Trigonal CrSb2Se6 from first principles

This crystal was derived from CrP2Se6 (R3) by replacing P by Sb.

The geometry is from r2SCAN+rVV10 (VASP, 450 eV cutoff) under symmetry constraints. Single-point runs followed with the hybrid HSE06 (VASP) and the hybrid sX-LDA (VASP). Values from rev-vdW-DF2 (VASP) follow a separate relaxation.

Computing times, on virtual CPUs of a shared Intel Xeon server
Method | k-points | One run
r2SCAN+rVV10 (VASP) | 6×6×6 | not given
rev-vdW-DF2 (VASP) | 6×6×6 | not given
TM (VASP) | 6×6×6 | not given
r2SCAN (VASP) | 6×6×6 | not given
sX-LDA (VASP) | 3×3×3 | not given
HSE06 (VASP) | 6×6×6 | not given
PBEsol+DMFT (w2dynamics) | 6×6×6 | 8.9 min on 8 CPUs
One run is the wall time to compute the 9-atom cell from scratch, at fixed geometry with those k-points, plus any analysis of its bands, orbitals and charges, which differs between methods. HSE06 (VASP) takes its exact exchange from every second k-point along each axis. DMFT's k-points and times are for primitive cells, which can have fewer atoms, and one run covers its bands and all the iterations of its loop.

An atom moved by 1.7 Å as the cell relaxed, so its bonds may not be those that it was built with. r2SCAN+rVV10 tends to overstate a metal's moments. HSE06 tends to make a metal's bands too wide and its moments too large, so a GGA is often nearer to measurement. sX-LDA is the LDA with full exact exchange under Thomas-Fermi (exponential) screening. This is VASP's form of it, with one range for all crystals, so its errors needn't be those of other published forms. The density of states is a broadened average over interpolated bands, and can be 20% or more from the value at the Fermi level itself. The spins were started parallel, and another order may lie lower.

The crystal is trigonal (R3). Its primitive cell in POSCAR format:
CrSb2Se6
1.0
-6.491 0 0
-3.2455 5.6213 0
3.2455 -1.8738 -6.3498
Sb Cr Se
2 1 6
Direct
0.8117 0.8117 0.435
0.6344 0.6344 0.9032
0.9929 0.9929 0.9787
0.1928 0.5812 0.725
0.5812 0.9511 0.725
0.9511 0.1928 0.725
0.7148 0.3928 0.1708
0.3928 0.0632 0.1708
0.0632 0.7148 0.1708

Method | Formation energy (eV/atom) | Spin moment per atom (μB) | Volume per atom (Å³) | Density of states at E_F (states/eV per atom)
r2SCAN+rVV10 | −0.260 | 0.24 | 25.74 | 0.32
HSE06 | n/a | 0.23 | n/a | 0.19
rev-vdW-DF2 | −0.157 | 0.23 | 25.88 | 0.38
sX-LDA | n/a | 0.32 | n/a | n/a

It has no band gap in r2SCAN+rVV10, and the states at the Fermi level are mainly Se p. It has none in HSE06 either. Dynamical mean-field theory (PBEsol+DMFT in w2dynamics; U = 4.5 eV and J = 0.7 eV on Cr d; a static U of 2 eV on Sb p and 3 eV on Se p) describes the paramagnet at 600 K. Such results depend on U and J, and some true Mott insulators stay metals. The paramagnet is a metal whose carriers scatter off the localised d electrons of Cr, so no mass enhancement is given. It has unscreened d moments of up to 3.0 μB.